Monoclinic Sn2TeSe2S4 from first principles

Sn2TeSe2S4 was modelled from Sn2TeS6 (P-31m) by replacing 33.3% of the S by Se in an ordered pattern.

How was it computed?
The geometry is from r2SCAN+D3(BJ) (our DFT code, 500 eV cutoff) under symmetry constraints. Values from the hybrid HSE06+D3(BJ) (our DFT code) follow a separate relaxation.

Computing times, on virtual CPUs of a shared AMD EPYC server
Method | k-points | One run
r2SCAN+D3(BJ) (our DFT code) | 4×4×4 | 59 s on 1 CPU
MS0 (VASP) | 4×4×4 | not given
SCAN (GPAW) | 4×4×4 | not given
HSE06+D3(BJ) (our DFT code) | 3×3×3 | 88 s on 1 CPU
One run is the wall time to compute the 9-atom cell from scratch, at fixed geometry with those k-points, plus any analysis of its bands, orbitals and charges, which differs between methods. Semilocal runs correct the energies, forces and stresses of HSE06+D3(BJ) (our DFT code) for a coarse k-mesh, and a single run's time leaves them out.

Spin-orbit coupling is left out of the properties listed below, though the crystal holds Te. The formation energy's elemental references include the S8 molecule. HSE06+D3(BJ) (our DFT code): In tests on layered crystals, this functional made a layer's own lattice about 1% too small, and put the layers about 3% too close. The HSE06+D3(BJ) k-mesh is coarse, which can put its gap about 0.05 eV off.

Where are the atoms?
The crystal is monoclinic (C2). Its primitive cell in fractional coordinates:
a, b, c = 6.508, 6.508, 6.099 Å; α, β, γ = 90.03°, 90.03°, 119.93°
Se 0.3467 0.0012 0.2675
Se 0.9988 0.6533 0.7325
S 0.6539 0.999 0.7588
S 0.001 0.3461 0.2412
S 0.6568 0.6567 0.2409
S 0.3433 0.3432 0.7591
Sn 0.336 0.664 0
Sn 0.6665 0.3335 0
Te 0.997 0.003 0

What is known of its stability?
At 0 K, r2SCAN+D3(BJ) finds no imaginary vibration at the zone centre. Its r2SCAN+D3(BJ) energy of mixing from Sn2TeS6 and Sn2TeSe6 in the P-31m structure is +3 meV/atom.

What does the calculation predict?
Band gap (eV): r2SCAN+D3(BJ) gives 0.78, HSE06+D3(BJ) gives 0.87
Formation energy (eV/atom): r2SCAN+D3(BJ) gives −0.350, HSE06+D3(BJ) gives −0.354
Volume per atom (Å³): r2SCAN+D3(BJ) gives 24.87, HSE06+D3(BJ) gives 23.33
Bulk modulus (GPa): HSE06+D3(BJ) gives 39

In r2SCAN+D3(BJ) the gap is indirect; the valence edge is mainly S p and Se p; the conduction edge is mainly Sn s, S p and Se p. Local-orbital LDA in the program CP2K disagrees on the band gap, giving 0.28 eV. rVV10 in our DFT code disagrees on the band gap, giving 0.36 eV. The hybrid MN12-SX in the program VASP has no result, as it failed a test of convergence.